Computed properties of Na4HCl2Br (P2/m)

This crystal was modelled from Cs4HCl2Br (P2/m) by replacing Cs by Na.

Method
Structure relaxed by r2SCAN in our DFT code. Also run on that structure: the hybrid HSE06 (VASP). Relaxed separately: PBEsol (our DFT code) and the machine-learned potential PET-OMAD-S+D3(BJ).

Computing times, on virtual CPUs of a shared AMD EPYC server
Method | k-points | One run
r2SCAN (our DFT code) | 4×7×4 | 36 s on 1 CPU
PBEsol (our DFT code) | 4×7×4 | 27 s on 1 CPU
HSE06 (VASP) | 2×4×2 | not given
PBEsol0 (our DFT code) | 2×4×2 | 28 s on 1 CPU
PET-OMAD-S+D3(BJ) | n/a | under 1 s on 1 CPU
One run is the wall time to compute the 8-atom cell from scratch, at fixed geometry with those k-points, plus any analysis of its bands, orbitals and charges, which differs between methods.

The formation energy's elemental references include the Br2 molecule.

Properties
Band gap (eV): r2SCAN gives 4.48, HSE06 gives 4.97, PBEsol gives 3.80
Formation energy (eV/atom): r2SCAN gives −1.544, PBEsol gives −1.352, PET-OMAD-S+D3(BJ) gives −1.443
Volume per atom (Å³): r2SCAN gives 21.84, PBEsol gives 21.68, PET-OMAD-S+D3(BJ) gives 20.67
Bulk modulus (GPa): PBEsol gives 23, PET-OMAD-S+D3(BJ) gives 27
Harmonic-mean electron mass (m_e): r2SCAN gives 0.567, PBEsol gives 0.558
Harmonic-mean hole mass (m_e): r2SCAN gives 2.10, PBEsol gives 1.86
Long-wavelength refractive index: r2SCAN gives 1.61, PBEsol gives 1.67
Shear modulus (GPa): PBEsol gives 13, PET-OMAD-S+D3(BJ) gives 16

In r2SCAN the gap is nearly direct; the valence edge is mainly H s; the conduction edge is mainly Na s and Na p. OFR2 in the program VASP has no result, as it failed a test of convergence.

Stability
At 0 K, r2SCAN finds a vibration that is very soft or unstable.

Structure
Monoclinic, P2/m (No. 10), with a = 6.835 Å, b = 3.961 Å, c = 6.837 Å, β = 109.3°
H 1a (0, 0, 0)
Cl 1f (0, 1/2, 1/2), 1g (1/2, 0, 1/2)
Br 1e (1/2, 1/2, 0)
Na 2m (0.231, 0, 0.751), 2n (0.235, 1/2, 0.243)